Computed properties of WNi4 (R-3m)

This crystal was built from WPd4 (R-3m) by replacing Pd by Ni.

Structure relaxed by r2SCAN in our DFT code. Relaxed separately: PBEsol (our DFT code), the machine-learned potential PET-OMat-S and AM05 (VASP).

Computing times, on virtual CPUs of a shared AMD EPYC server
Method | k-points | One run
r2SCAN (our DFT code) | 14×14×14 | 1.9 min on 2 CPUs
PBEsol (our DFT code) | 14×14×14 | 1.8 min on 1 CPU
AM05 (VASP) | 14×14×14 | not given
r2SCAN+SOC (VASP) | 14×14×14 | not given
r2SCAN (our DFT code, second run) | 14×14×14 | 2 min on 1 CPU
HISS (our DFT code) | 11×11×11 | 64 s on 16 CPUs
PET-OMat-S | n/a | under 1 s on 1 CPU
PBEsol+DMFT (w2dynamics) | 14×14×14 | not given
One run is the wall time to compute the 5-atom cell from scratch, at fixed geometry with those k-points, plus any analysis of its bands, orbitals and charges, which differs between methods. DMFT's k-points and times are for primitive cells, which can have fewer atoms, and one run covers its bands and all the iterations of its loop.

r2SCAN tends to overstate a metal's moments. The density of states is a broadened average over interpolated bands, and can be 20% or more from the value at the Fermi level itself. Bulk WNi4 was computed with parallel spins. At its relaxed geometry under PBEsol, one antiparallel start ends within 15 meV per magnetic atom, so the true order is left open. That test may not hold for r2SCAN, which finds much larger moments.

data_WNi4
_symmetry_space_group_name_H-M 'R-3m'
_symmetry_Int_Tables_number 166
_cell_length_a 2.596
_cell_length_b 2.596
_cell_length_c 30.67
_cell_angle_alpha 90
_cell_angle_beta 90
_cell_angle_gamma 120
loop_
_atom_site_label
_atom_site_fract_x
_atom_site_fract_y
_atom_site_fract_z
Ni1 0 0 0.1981
Ni2 0 0 0.4042
W1 0 0 0

At 0 K, r2SCAN finds no imaginary vibration at the zone centre. In r2SCAN it is unstable against its elements.

Property | r2SCAN | PBEsol | PET-OMat-S | AM05
Formation energy (eV/atom) | 0.208 | 0.167 | 0.155 | n/a
Spin moment per atom (μB) | 0.50 | 0.33 | n/a | 0.32
Volume per atom (Å³) | 11.93 | 11.75 | 12.15 | 11.73
Bulk modulus (GPa) | n/a | 231 | 206 | n/a
Density of states at E_F (states/eV per atom) | 1.21 | 1.59 | n/a | 1.62
Shear modulus (GPa) | n/a | 43 | 58 | n/a
Debye temperature from elasticity (K) | n/a | 284 | 328 | n/a
Highest phonon at Γ (cm⁻¹) | 280 | 290 | 280 | n/a

It has no band gap in r2SCAN, and the states at the Fermi level are mainly Ni d. Dynamical mean-field theory (PBEsol+DMFT in w2dynamics; U = 8.5 eV and J = 0.93 eV on Ni d) describes the paramagnet at 600 K. Such results depend on U and J. The paramagnet is a Fermi liquid. It has a mass enhancement of 2.1 and no large unscreened d moment.

A sample of this composition has been made, with a cell that fits Fm-3m (Orrillo et al., 2017).